Relaxed structures: Ti2CN

One point defect at a time was put into Ti2CN: C vacancy (site 2 of 2); N vacancy (site 2 of 2); Ti vacancy (next to 3 C and 3 N). The perfect cell has 48 atoms. Its lattice was held, and the atoms relaxed.

Ti2CN (P-3m1), relaxed in PBEsol (VASP):
{"group": "P-3m1", "cell": {"a": 3.007, "c": 14.718}, "sites": [["C", "1a", 0, 0, 0], ["C", "2d", "1/3", "2/3", 0.8298], ["N", "1b", 0, 0, 0.5], ["N", "2d", "1/3", "2/3", 0.3366], ["Ti", "2c", 0, 0, 0.2505], ["Ti", "2d", "1/3", "2/3", 0.0834], ["Ti", "2d", "1/3", "2/3", 0.5807]]}

A neutral C vacancy (site 2 of 2) in Ti2CN (P-3m1), 48-atom cell, relaxed in PBEsol (VASP):
{"group": "P-3m1", "cell": {"a": 6.015, "c": 14.718}, "sites": [["C", "2d", "1/3", "2/3", 0.8315], ["C", "3e", 0, 0.5, 0], ["C", "6i", 0.1657, 0.3314, 0.1692], ["N", "1b", 0, 0, 0.5], ["N", "2d", "1/3", "2/3", 0.3366], ["N", "3f", 0, 0.5, 0.5], ["N", "6i", 0.1667, 0.3334, 0.6632], ["Ti", "2c", 0, 0, 0.249], ["Ti", "2d", "1/3", "2/3", 0.0824], ["Ti", "2d", "1/3", "2/3", 0.58], ["Ti", "6i", 0.0015, 0.5008, 0.2518], ["Ti", "6i", 0.167, 0.334, 0.4181], ["Ti", "6i", 0.1715, 0.3431, 0.9132]]}

A neutral N vacancy (site 2 of 2) in Ti2CN (P-3m1), 48-atom cell, relaxed in PBEsol (VASP):
{"group": "P-3m1", "cell": {"a": 6.015, "c": 14.718}, "sites": [["C", "1a", 0, 0, 0], ["C", "2d", "1/3", "2/3", 0.8299], ["C", "3e", 0, 0.5, 0], ["C", "6i", 0.1665, 0.333, 0.17], ["N", "2d", "1/3", "2/3", 0.3377], ["N", "3f", 0, 0.5, 0.5], ["N", "6i", 0.1657, 0.3315, 0.6627], ["Ti", "2c", 0, 0, 0.2514], ["Ti", "2d", "1/3", "2/3", 0.0839], ["Ti", "2d", "1/3", "2/3", 0.5801], ["Ti", "6i", 0.0014, 0.5007, 0.7483], ["Ti", "6i", 0.1667, 0.3334, 0.916], ["Ti", "6i", 0.1723, 0.3446, 0.4162]]}

A neutral Ti vacancy (next to 3 C and 3 N) in Ti2CN (P-3m1), 48-atom cell, relaxed in PBEsol (VASP):
{"group": "P3m1", "cell": {"a": 6.015, "c": 14.718}, "sites": [["C", "1a", 0, 0, 0.1704], ["C", "1b", "1/3", "2/3", 0.001], ["C", "1c", "2/3", "1/3", 0.8299], ["C", "3d", 0.1665, 0.3331, 0.8301], ["C", "3d", 0.3332, 0.1666, 0.9998], ["C", "3d", 0.5028, 0.0056, 0.1693], ["N", "1a", 0, 0, 0.6631], ["N", "1b", "1/3", "2/3", 0.4985], ["N", "1c", "2/3", "1/3", 0.3351], ["N", "3d", 0.0001, 0.5001, 0.6632], ["N", "3d", 0.1609, 0.3219, 0.3422], ["N", "3d", 0.3366, 0.1683, 0.4999], ["Ti", "1a", 0, 0, 0.418], ["Ti", "1a", 0, 0, 0.9173], ["Ti", "1b", "1/3", "2/3", 0.748], ["Ti", "1c", "2/3", "1/3", 0.0829], ["Ti", "1c", "2/3", "1/3", 0.5817], ["Ti", "3d", 0.0005, 0.5003, 0.9168], ["Ti", "3d", 0.0088, 0.5044, 0.414], ["Ti", "3d", 0.1673, 0.3347, 0.5812], ["Ti", "3d", 0.1684, 0.3368, 0.0866], ["Ti", "3d", 0.3336, 0.1668, 0.7486], ["Ti", "3d", 0.337, 0.1685, 0.2494]]}
